Relaxed structures: HfTi7N4

Films of HfTi7N4 with (010) faces were cut to different thicknesses. Each has the bulk's composition, and bare surfaces. Indices refer to the conventional cell of the ordered crystal (Imm2). On the tetragonal axes of the simpler crystal in which Ti and Hf aren't told apart, (010) is of the type {110}. The in-plane lattice was held at the bulk's, and all atoms relaxed.

HfTi7N4 (Imm2), relaxed in r2SCAN:
{"group": "Imm2", "cell": {"a": 6.108, "b": 6.989, "c": 7.128}, "sites": [["Hf", "2b", 0, 0.5, 0.7934], ["N", "2a", 0, 0, 0.0011], ["N", "2b", 0, 0.5, 0.4897], ["N", "4c", 0.2438, 0, 0.5061], ["Ti", "2a", 0, 0, 0.2973], ["Ti", "2a", 0, 0, 0.7043], ["Ti", "2b", 0, 0.5, 0.2031], ["Ti", "8e", 0.2468, 0.2018, 0.9997]]}

The (010) surface of HfTi7N4 (Imm2), 3.5 Å film, relaxed in r2SCAN:
12
Lattice="7.1277 0 0 0 6.1079 0 0 0 15.8011" pbc="T T F"
Ti 3.589 1.541 6.612
Ti 3.589 4.567 6.612
Hf 1.403 0 7.901
N 3.615 0 7.901
Ti 5.707 0 7.901
N 7.075 1.556 7.901
Ti 1.374 3.054 7.901
N 3.56 3.054 7.901
Ti 5.727 3.054 7.901
N 7.075 4.552 7.901
Ti 3.589 1.541 9.19
Ti 3.589 4.567 9.19

The (010) surface of HfTi7N4 (Imm2), 3.5 Å film, relaxed in PBEsol:
12
Lattice="7.0849 0 0 0 6.0669 0 0 0 15.8011" pbc="T T F"
Ti 3.569 1.53 6.617
Ti 3.569 4.537 6.617
Hf 1.399 0 7.901
N 3.598 0 7.901
Ti 5.677 0 7.901
N 7.031 1.546 7.901
Ti 1.364 3.033 7.901
N 3.534 3.033 7.901
Ti 5.686 3.033 7.901
N 7.031 4.521 7.901
Ti 3.569 1.53 9.184
Ti 3.569 4.537 9.184

The (010) surface of HfTi7N4 (Imm2), 6.9 Å film, relaxed in r2SCAN:
24
Lattice="7.1277 0 0 0 6.1079 0 0 0 19.2714" pbc="T T F"
Ti 3.603 1.542 6.623
Ti 3.603 4.566 6.623
Hf 1.422 0 7.814
N 7.077 1.557 7.837
N 7.077 4.551 7.837
N 3.617 0 7.894
Ti 5.698 0 7.941
Ti 1.403 3.054 7.887
N 3.562 3.054 7.891
Ti 5.71 3.054 7.916
Ti 3.561 1.539 9.295
Ti 3.561 4.569 9.295
Ti 7.125 1.515 9.976
Ti 7.125 4.593 9.976
Ti 2.134 3.054 11.33
Ti 2.146 0 11.355
Ti 4.967 0 11.384
N 7.126 0 11.38
N 3.513 1.497 11.434
N 0.053 3.054 11.378
N 3.513 4.611 11.434
Hf 4.986 3.054 11.458
Ti 0.039 1.512 12.648
Ti 0.039 4.596 12.648

The (010) surface of HfTi7N4 (Imm2), 6.9 Å film, relaxed in PBEsol:
24
Lattice="7.0849 0 0 0 6.0669 0 0 0 19.2714" pbc="T T F"
Ti 3.587 1.531 6.639
Ti 3.587 4.536 6.639
Hf 1.418 0 7.837
N 7.033 1.549 7.839
N 7.033 4.518 7.839
N 3.6 0 7.918
Ti 1.39 3.033 7.9
N 3.534 3.033 7.915
Ti 5.668 3.033 7.94
Ti 5.664 0 7.951
Ti 3.54 1.528 9.299
Ti 3.54 4.539 9.299
Ti 7.083 1.506 9.972
Ti 7.083 4.561 9.972
Ti 2.125 0 11.331
Ti 2.122 3.033 11.32
Ti 4.933 0 11.372
N 7.077 0 11.357
N 3.49 1.485 11.432
N 0.057 3.033 11.353
Hf 4.96 3.033 11.434
N 3.49 4.582 11.432
Ti 0.045 1.502 12.632
Ti 0.045 4.565 12.632

The (010) surface of HfTi7N4 (Imm2), 10.4 Å film, relaxed in r2SCAN:
36
Lattice="7.1277 0 0 0 6.1079 0 0 0 22.7417" pbc="T T F"
Ti 3.611 1.544 6.61
Ti 3.611 4.564 6.61
Hf 1.413 0 7.769
N 7.066 1.557 7.824
N 7.066 4.551 7.824
N 3.608 0 7.891
Ti 1.398 3.054 7.856
N 3.548 3.054 7.888
Ti 5.704 3.054 7.918
Ti 5.691 0 7.962
Ti 3.525 1.539 9.291
Ti 3.525 4.569 9.291
Ti 0.044 1.512 9.974
Ti 0.044 4.596 9.974
N 0.016 0 11.371
Ti 2.11 0 11.371
Ti 5.022 0 11.371
N 3.536 1.489 11.371
N 0.081 3.054 11.371
Ti 2.119 3.054 11.371
Hf 5.046 3.054 11.371
N 3.536 4.619 11.371
Ti 0.044 1.512 12.768
Ti 0.044 4.596 12.768
Ti 3.525 1.539 13.451
Ti 3.525 4.569 13.451
Ti 5.691 0 14.78
Ti 5.704 3.054 14.824
N 3.608 0 14.851
N 7.066 1.557 14.918
Ti 1.398 3.054 14.886
N 3.548 3.054 14.854
N 7.066 4.551 14.918
Hf 1.413 0 14.973
Ti 3.611 1.544 16.132
Ti 3.611 4.564 16.132

The (010) surface of HfTi7N4 (Imm2), 10.4 Å film, relaxed in PBEsol:
36
Lattice="7.0849 0 0 0 6.0669 0 0 0 22.7417" pbc="T T F"
Ti 3.597 1.534 6.635
Ti 3.597 4.533 6.635
Hf 1.408 0 7.803
N 7.02 1.548 7.837
N 7.02 4.519 7.837
N 3.59 0 7.92
Ti 1.383 3.033 7.879
N 3.521 3.033 7.92
Ti 5.658 0 7.99
Ti 5.662 3.033 7.962
Ti 3.502 1.526 9.304
Ti 3.502 4.541 9.304
Ti 0.047 1.504 9.98
Ti 0.047 4.563 9.98
N 0.01 0 11.371
Ti 2.095 0 11.371
Ti 4.988 0 11.371
N 3.513 1.48 11.371
N 0.087 3.033 11.371
Ti 2.111 3.033 11.371
Hf 5.018 3.033 11.371
N 3.513 4.587 11.371
Ti 0.047 1.504 12.762
Ti 0.047 4.563 12.762
Ti 3.502 1.526 13.438
Ti 3.502 4.541 13.438
N 3.59 0 14.822
Ti 5.658 0 14.752
N 3.521 3.033 14.822
Ti 5.662 3.033 14.78
Hf 1.408 0 14.938
N 7.02 1.548 14.904
Ti 1.383 3.033 14.863
N 7.02 4.519 14.904
Ti 3.597 1.534 16.107
Ti 3.597 4.533 16.107
